Computed properties of CoCu3Ni4 (P4/mmm)

This crystal was modelled from CoPt3Ni4 (P4/mmm) by replacing Pt by Cu.

r2SCAN: meta-GGA DFT (VASP), gave the structure
PBEsol: plane-wave DFT (Quantum ESPRESSO), relaxed for itself
SevenNet-l3i5: machine-learned potential, relaxed for itself

Computing times, on virtual CPUs of a shared AMD EPYC server
Method | k-points | One run
r2SCAN (VASP) | 15×15×3 | not given
PBEsol (Quantum ESPRESSO) | 15×15×3 | 4.9 min on 8 CPUs
SevenNet-l3i5 | n/a | under 1 s on 1 CPU
PBEsol+DMFT (w2dynamics) | 16×16×4 | not given
One run is the wall time to compute the 8-atom cell from scratch, at fixed geometry with those k-points, plus any analysis of its bands, orbitals and charges, which differs between methods. DMFT's k-points and times are for primitive cells, which can have fewer atoms, and one run covers its bands and all the iterations of its loop.

r2SCAN tends to overstate a metal's moments. The density of states is a broadened average over interpolated bands, and can be 20% or more from the value at the Fermi level itself. The spins were started parallel, and another order may lie lower.

Property | r2SCAN | PBEsol | SevenNet-l3i5
Formation energy (eV/atom) | 0.044 | 0.030 | 0.014
Spin moment per atom (μB) | 0.47 | 0.37 | n/a
Volume per atom (Å³) | 10.86 | 10.67 | 11.13
Bulk modulus (GPa) | n/a | n/a | 170
Density of states at E_F (states/eV per atom) | 0.86 | 1.01 | n/a

It has no band gap in r2SCAN, and the states at the Fermi level are mainly Ni d. Dynamical mean-field theory (PBEsol+DMFT in w2dynamics; U = 7.3 eV and J = 0.88 eV on Co d; U = 8.5 eV and J = 0.93 eV on Ni d) describes the paramagnet at 600 K. Such results depend on U and J. The paramagnet is a metal whose quasiparticles are damped, so its mass enhancement is rough. It has a mass enhancement of 2.4 and unscreened d moments of up to 1.1 μB.

At 0 K, SevenNet-l3i5 finds no imaginary vibration at the zone centre. In r2SCAN it is unstable against its elements.

The crystal is tetragonal (P4/mmm). Its primitive cell in POSCAR format:
CoCu3Ni4
1.0
2.4873 0 0
0 2.4873 0
0 0 14.0499
Co Ni Cu
1 4 3
Direct
0 0 0
0.5 0.5 0.1206
0.5 0.5 0.8794
0.5 0.5 0.3742
0.5 0.5 0.6258
0 0 0.5
0 0 0.2492
0 0 0.7508